Relaxed structures: YCuO2

In YCuO2, one Cu atom in 8 was replaced by Si or P. All runs used one cell of 32 atoms, in which the atoms and the lattice relaxed.

Si substituting for Cu in YCuO2 (P63/mmc), 1 in 8, spin-polarized, relaxed in HSE06:
{"group": "Amm2", "cell": {"a": 11.148, "b": 7.088, "c": 12.34}, "sites": [["Cu", "2a", 0, 0, 0.6763], ["Cu", "2b", 0.5, 0, 0.3253], ["Cu", "2b", 0.5, 0, 0.8324], ["Cu", "4d", 0, 0.1996, 0.367], ["Cu", "4e", 0.5, 0.2394, 0.0911], ["O", "4c", 0.1298, 0, 0.1551], ["O", "4c", 0.1618, 0, 0.6662], ["O", "4c", 0.3363, 0, 0.3285], ["O", "4c", 0.3369, 0, 0.8331], ["O", "8f", 0.1614, 0.2492, 0.4222], ["O", "8f", 0.3373, 0.2428, 0.0895], ["Si", "2a", 0, 0, 0.2213], ["Y", "4c", 0.2451, 0, 0.999], ["Y", "4c", 0.2522, 0, 0.5015], ["Y", "8f", 0.2443, 0.2461, 0.7537]]}

Si substituting for Cu in YCuO2 (P63/mmc), 1 in 8, spin-polarized, relaxed in PBEsol:
{"group": "Amm2", "cell": {"a": 10.998, "b": 7.048, "c": 12.306}, "sites": [["Cu", "2a", 0, 0, 0.6911], ["Cu", "2b", 0.5, 0, 0.3226], ["Cu", "2b", 0.5, 0, 0.8314], ["Cu", "4d", 0, 0.206, 0.361], ["Cu", "4e", 0.5, 0.236, 0.0926], ["O", "4c", 0.1319, 0, 0.1537], ["O", "4c", 0.1609, 0, 0.6662], ["O", "4c", 0.3358, 0, 0.3292], ["O", "4c", 0.3364, 0, 0.8326], ["O", "8f", 0.1584, 0.2493, 0.423], ["O", "8f", 0.3369, 0.2436, 0.0893], ["Si", "2a", 0, 0, 0.221], ["Y", "4c", 0.2472, 0, 0.9986], ["Y", "4c", 0.2519, 0, 0.5013], ["Y", "8f", 0.2428, 0.247, 0.7534]]}

Si substituting for Cu in YCuO2 (P63/mmc), 1 in 8, spin-polarized, relaxed in r2SCAN:
{"group": "Amm2", "cell": {"a": 11.071, "b": 7.096, "c": 12.371}, "sites": [["Cu", "2a", 0, 0, 0.6823], ["Cu", "2b", 0.5, 0, 0.3233], ["Cu", "2b", 0.5, 0, 0.832], ["Cu", "4d", 0, 0.2008, 0.3634], ["Cu", "4e", 0.5, 0.2367, 0.0923], ["O", "4c", 0.13, 0, 0.1548], ["O", "4c", 0.1615, 0, 0.6657], ["O", "4c", 0.3361, 0, 0.3285], ["O", "4c", 0.3366, 0, 0.8331], ["O", "8f", 0.1591, 0.2488, 0.4228], ["O", "8f", 0.3372, 0.2424, 0.0895], ["Si", "2a", 0, 0, 0.2222], ["Y", "4c", 0.2451, 0, 0.9989], ["Y", "4c", 0.2529, 0, 0.5015], ["Y", "8f", 0.2433, 0.2467, 0.7535]]}

Si substituting for Cu in YCuO2 (P63/mmc), 1 in 8, spin-polarized, relaxed in r2SCAN+rVV10:
{"group": "Amm2", "cell": {"a": 11.05, "b": 7.07, "c": 12.328}, "sites": [["Cu", "2a", 0, 0, 0.6819], ["Cu", "2b", 0.5, 0, 0.3227], ["Cu", "2b", 0.5, 0, 0.831], ["Cu", "4d", 0, 0.2009, 0.364], ["Cu", "4e", 0.5, 0.2368, 0.0931], ["O", "4c", 0.1302, 0, 0.1544], ["O", "4c", 0.1614, 0, 0.6653], ["O", "4c", 0.3361, 0, 0.3283], ["O", "4c", 0.3366, 0, 0.8327], ["O", "8f", 0.159, 0.2488, 0.4232], ["O", "8f", 0.3373, 0.2424, 0.0898], ["Si", "2a", 0, 0, 0.2221], ["Y", "4c", 0.2456, 0, 0.9989], ["Y", "4c", 0.2536, 0, 0.5015], ["Y", "8f", 0.2427, 0.2469, 0.7534]]}

P substituting for Cu in YCuO2 (P63/mmc), 1 in 8, spin-polarized, relaxed in HSE06:
{"group": "P-6m2", "cell": {"a": 7.057, "c": 11.423}, "sites": [["Cu", "1f", "2/3", "1/3", 0.5], ["Cu", "3j", 0.501, 0.002, 0], ["Cu", "3k", 0.1677, 0.3354, 0.5], ["O", "2g", 0, 0, 0.1632], ["O", "2i", "2/3", "1/3", 0.3413], ["O", "6n", 0.1674, 0.3347, 0.3406], ["O", "6n", 0.5009, 0.0018, 0.1606], ["P", "1a", 0, 0, 0], ["Y", "2h", "1/3", "2/3", 0.248], ["Y", "6n", 0.3356, 0.1678, 0.2519]]}

P substituting for Cu in YCuO2 (P63/mmc), 1 in 8, spin-polarized, relaxed in PBEsol:
{"group": "P-6m2", "cell": {"a": 7.029, "c": 11.306}, "sites": [["Cu", "1f", "2/3", "1/3", 0.5], ["Cu", "3j", 0.501, 0.0021, 0], ["Cu", "3k", 0.1671, 0.3342, 0.5], ["O", "2g", 0, 0, 0.1651], ["O", "2i", "2/3", "1/3", 0.3414], ["O", "6n", 0.1678, 0.3355, 0.3406], ["O", "6n", 0.5011, 0.0022, 0.1604], ["P", "1a", 0, 0, 0], ["Y", "2h", "1/3", "2/3", 0.2474], ["Y", "6n", 0.3354, 0.1677, 0.2525]]}

P substituting for Cu in YCuO2 (P63/mmc), 1 in 8, spin-polarized, relaxed in r2SCAN:
{"group": "P-6m2", "cell": {"a": 7.069, "c": 11.38}, "sites": [["Cu", "1f", "2/3", "1/3", 0.5], ["Cu", "3j", 0.5012, 0.0024, 0], ["Cu", "3k", 0.1678, 0.3356, 0.5], ["O", "2g", 0, 0, 0.1648], ["O", "2i", "2/3", "1/3", 0.3418], ["O", "6n", 0.1678, 0.3356, 0.3409], ["O", "6n", 0.5012, 0.0023, 0.1601], ["P", "1a", 0, 0, 0], ["Y", "2h", "1/3", "2/3", 0.2474], ["Y", "6n", 0.3354, 0.1677, 0.2524]]}

P substituting for Cu in YCuO2 (P63/mmc), 1 in 8, spin-polarized, relaxed in r2SCAN+rVV10:
{"group": "P-6m2", "cell": {"a": 7.042, "c": 11.363}, "sites": [["Cu", "1f", "2/3", "1/3", 0.5], ["Cu", "3j", 0.5013, 0.0026, 0], ["Cu", "3k", 0.1681, 0.3363, 0.5], ["O", "2g", 0, 0, 0.1648], ["O", "2i", "2/3", "1/3", 0.3419], ["O", "6n", 0.168, 0.3359, 0.341], ["O", "6n", 0.5013, 0.0026, 0.16], ["P", "1a", 0, 0, 0], ["Y", "2h", "1/3", "2/3", 0.2469], ["Y", "6n", 0.3353, 0.1677, 0.2526]]}
